Computed properties of K2RuClBr5 (I4mm)

This crystal was modelled from Cs2IrClBr5 (I4mm) by replacing Ir by Ru, then replacing Cs by K.

How was it computed?
We optimised the atoms and lattice with plane-wave PBEsol in our DFT code, keeping the symmetry. For comparison we relaxed it with the machine-learned potential PET-OMat-S.

Computing times, on virtual CPUs of a shared AMD EPYC server
Method | k-points | One run
PBEsol (our DFT code) | 6×6×6 | 69 s on 1 CPU
r2SCAN (our DFT code) | 6×6×6 | 78 s on 1 CPU
HSE06 (our DFT code) | 6×6×6 | 2.6 min on 12 CPUs
PET-OMat-S | n/a | under 1 s on 1 CPU
PBEsol+DMFT (w2dynamics) | 6×6×6 | not given
One run is the wall time to compute the 9-atom cell from scratch, at fixed geometry with those k-points, plus any analysis of its bands, orbitals and charges, which differs between methods. DMFT's k-points and times are for primitive cells, which can have fewer atoms, and one run covers its bands and all the iterations of its loop.

PBEsol often misses the gap of magnetic compounds like this one. The formation energy's elemental references include the Br2 molecule. Bulk K2RuClBr5 was computed with parallel spins. At its relaxed geometry under PBEsol, the lower of two antiparallel starts ends within 15 meV per magnetic atom, so the true order is left open.

Where are the atoms?
The crystal is tetragonal (I4mm). Its primitive cell in JSON:
{"lattice_angstrom": [[-3.585, 3.585, 4.9972], [3.585, -3.585, 4.9972], [3.585, 3.585, -4.9972]], "species": ["Cl", "Br", "Br", "Br", "Br", "Br", "K", "K", "Ru"], "fractional": [[0.4834, 0.4834, 0.0], [0.0053, 0.0053, 0.0], [0.4937, 0.4937, 0.4871], [0.4937, 0.0066, 0.0], [0.0066, 0.0066, 0.5129], [0.0066, 0.4937, 0.0], [0.4998, 0.9998, 0.5], [0.9998, 0.4998, 0.5], [0.251, 0.251, 0.0]]}

What is known of its stability?
At 0 K, PBEsol finds it unstable, with imaginary vibration at the zone centre (down to 25i cm⁻¹).

What does the calculation predict?
Formation energy (eV/atom): PBEsol gives −1.115, PET-OMat-S gives −1.137
Spin moment per atom (μB): PBEsol gives 0.22
Volume per atom (Å³): PBEsol gives 28.54, PET-OMat-S gives 31.62

It has no band gap in PBEsol, and the states at the Fermi level are mainly Ru d and Br p. Local-orbital vdW-DF2 in the program SIESTA disagrees on the formation energy, giving −1.553 eV/atom. Dynamical mean-field theory (PBEsol+DMFT in w2dynamics; U = 4.8 eV and J = 0.62 eV on Ru d; a static U of 3 eV on Br p and 4 eV on Cl p) describes the paramagnet at 600 K. Such results depend on U and J, and some true Mott insulators stay metals. The paramagnet is a bad metal, in which d electrons of Ru scatter too strongly to form quasiparticles, so it has no mass enhancement. It has unscreened d moments of up to 1.7 μB.